Crystal record: Pd3NiSi2 (P-4m2)

Pd3NiSi2 was built from Ir3NiSi2 (P-4m2) by replacing Ir by Pd.

How was it computed?
r2SCAN: meta-GGA DFT (our DFT code), gave the structure
HSE06: hybrid DFT (our DFT code), relaxed for itself

Computing times, on virtual CPUs of a shared AMD EPYC server
Method | k-points | One run
r2SCAN (our DFT code) | 9×9×7 | 57 s on 1 CPU
r2SCAN (VASP) | 9×9×7 | not given
r2SCAN+rVV10 (VASP) | 9×9×7 | not given
SCAN+rVV10 (VASP) | 9×9×7 | not given
HSE06 (our DFT code) | 7×7×6 | 52 s on 4 CPUs
One run is the wall time to compute the 6-atom cell from scratch, at fixed geometry with those k-points, plus any analysis of its bands, orbitals and charges, which differs between methods.

The properties listed below are for a state with no moment on Ni. The plasma energy is the unscreened one, from the bands' slopes on the Fermi surface, which was sampled on a fine grid of its own, and not on the k-mesh. It is not the plasmon's energy, which is shifted by transitions between bands. Among metals that have been measured, Drude fits to optical data mostly come within 10% of such values for simple and noble metals. They are up to about 40% lower for transition metals and their compounds, and lower still for strongly correlated ones. The mean over directions is a root mean square. The product ρλ of resistivity and mean free path follows from the Fermi surface alone, which was sampled on a fine grid of its own, and not on the k-mesh. It assumes one mean free path λ for all electrons, and gives neither ρ nor λ by itself. The smaller it is, the less resistivity a thin film's or wire's surfaces add. As a guide to real films it is rough: among metals that have been measured, fits to resistivity against thickness match it for some, and are larger for most, at times tenfold. The mean over directions is a harmonic one, and can be far from the value in any one direction: here the values in the basal plane and along c differ by a factor of up to 2.0. HSE06 tends to make a metal's bands too wide and its moments too large, so a GGA is often nearer to measurement.

Where are the atoms?
The crystal is tetragonal (P-4m2). Its primitive cell in extended XYZ format, in Å:
6
Lattice="3.9928 0 0 0 3.9928 0 0 0 5.4878" pbc="T T T"
Si 0 1.996 1.301
Si 1.996 0 4.187
Ni 0 0 0
Pd 1.996 1.996 0
Pd 1.996 1.996 2.744
Pd 0 0 2.744

What does the calculation predict?
Method | Formation energy (eV/atom) | Volume per atom (Å³) | Drude plasma energy (mean over directions), in eV | Resistivity times mean free path, ρλ (mean over directions), in 10⁻¹⁶ Ω m²
r2SCAN | −0.531 | 14.58 | 6.41 | 9.35
HSE06 | −0.622 | 14.48 | n/a | n/a

It has no band gap in r2SCAN. It has none in HSE06 either.

What is known of its stability?
At 0 K, PBEsol in our DFT code finds an imaginary vibration in a supercell of 648 atoms, which may only come from too few k-points.